Computed properties of CoNi3Ge8 (P4/mmm)

This crystal was modelled from CoNi3Si8 (P4/mmm; itself made from NiSi2 by substitution) by replacing Si by Ge.

Method
We optimised the atoms and lattice with plane-wave LDA in VASP, keeping the symmetry. We then ran r2SCAN (VASP) on the result. For comparison we relaxed it with the machine-learned potential SevenNet-l3i5.

Computing times, on virtual CPUs of a shared server
Method | k-points | One run
LDA (VASP) | 9×9×3 | 2.3 min on 4 CPUs
r2SCAN (VASP) | 9×9×3 | 2.8 min on 6 CPUs
SevenNet-l3i5 | n/a | 1 s on 1 CPU
One run is the wall time to compute the 12-atom cell from scratch, at fixed geometry with those k-points, plus any analysis of its bands, orbitals and charges, which differs between methods.

The density of states is a broadened average over interpolated bands, and can be 20% or more from the value at the Fermi level itself. The properties listed below are for a state with no moment on Co or Ni.

Structure
Tetragonal, P4/mmm (No. 123), with a = 3.946 Å, c = 11.276 Å
Ge 4i (0, 1/2, 0.1262), 4i (0, 1/2, 0.3779)
Co 1b (0, 0, 1/2)
Ni 1a (0, 0, 0), 2h (1/2, 1/2, 0.2508)

Stability
At 0 K, SevenNet-l3i5 finds no imaginary vibration in a supercell of 48 atoms.

Properties
Property | Method and value
Formation energy (eV/atom) | LDA gives −0.245, SevenNet-l3i5 gives −0.199
Volume per atom (Å³) | LDA gives 14.63, SevenNet-l3i5 gives 15.22
Bulk modulus (GPa) | SevenNet-l3i5 gives 101
Density of states within 0.4 eV of E_F (states/eV per atom) | LDA gives 0.38, r2SCAN gives 0.33

It has no band gap in LDA.